In2Au4PBi (I4/mmm)

This crystal was derived from In2Au4SbBi (Fmmm) by replacing Sb by P.

How was it computed?
Our DFT code relaxed the cell in PBEsol, with our DFT code's soft PAW datasets, plane waves to 420 eV, Gaussian smearing of 0.1 eV. A copy was also relaxed with the hybrid HSE06 (our DFT code) and the machine-learned potential PET-OMat-S.

Computing times, on virtual CPUs of a shared Intel Xeon server
Method | k-points | One run
PBEsol (our DFT code) | 7×7×7 | 72 s on 1 CPU
MVS (VASP) | 7×7×7 | not given
r2SCAN (our DFT code) | 7×7×7 | 1.8 min on 1 CPU
HSE06 (our DFT code) | 6×6×6 | 2.4 min on 6 CPUs
HISS (our DFT code) | 6×6×6 | 2.3 min on 6 CPUs
PET-OMat-S | n/a | under 1 s on 1 CPU
One run is the wall time to compute the 8-atom cell from scratch, at fixed geometry with those k-points, plus any analysis of its bands, orbitals and charges, which differs between methods.

A machine-learned potential finds that this structure, once disturbed, distorts and gains at least 97 meV per atom. The formation energy's elemental references include orthorhombic P. HSE06 tends to make a metal's bands too wide and its moments too large, so a GGA is often nearer to measurement. The density of states is a broadened average over interpolated bands, and can be 20% or more from the value at the Fermi level itself.

Where are the atoms?
data_In2Au4PBi
_symmetry_space_group_name_H-M 'I4/mmm'
_symmetry_Int_Tables_number 139
_cell_length_a 5.58
_cell_length_b 5.58
_cell_length_c 11.133
_cell_angle_alpha 90
_cell_angle_beta 90
_cell_angle_gamma 90
loop_
_atom_site_label
_atom_site_fract_x
_atom_site_fract_y
_atom_site_fract_z
In1 0 0.5 0.25
P1 0 0 0.5
Au1 0 0.5 0
Au2 0 0 0.2749
Bi1 0 0 0

What does the calculation predict?
Property | PBEsol | HSE06 | PET-OMat-S
Formation energy (eV/atom) | 0.033 | 0.082 | 0.014
Volume per atom (Å³) | 21.67 | 22.20 | 22.97
Bulk modulus (GPa) | 88 | n/a | n/a
Density of states at E_F (states/eV per atom) | 0.49 | 0.30 | n/a
Shear modulus (GPa) | 13 | n/a | n/a
Highest phonon at Γ (cm⁻¹) | 247 | 200 | 259

It has no band gap in PBEsol. It has none in HSE06 or HISS either. With 10×10×10 k-points in place of 7×7×7, PBEsol gives a density of states at E_F of 0.38 states/eV per atom.

What is known of its stability?
At 0 K, PBEsol finds it unstable, with imaginary vibration at the zone centre (down to 30i cm⁻¹). In PBEsol it is unstable against its elements.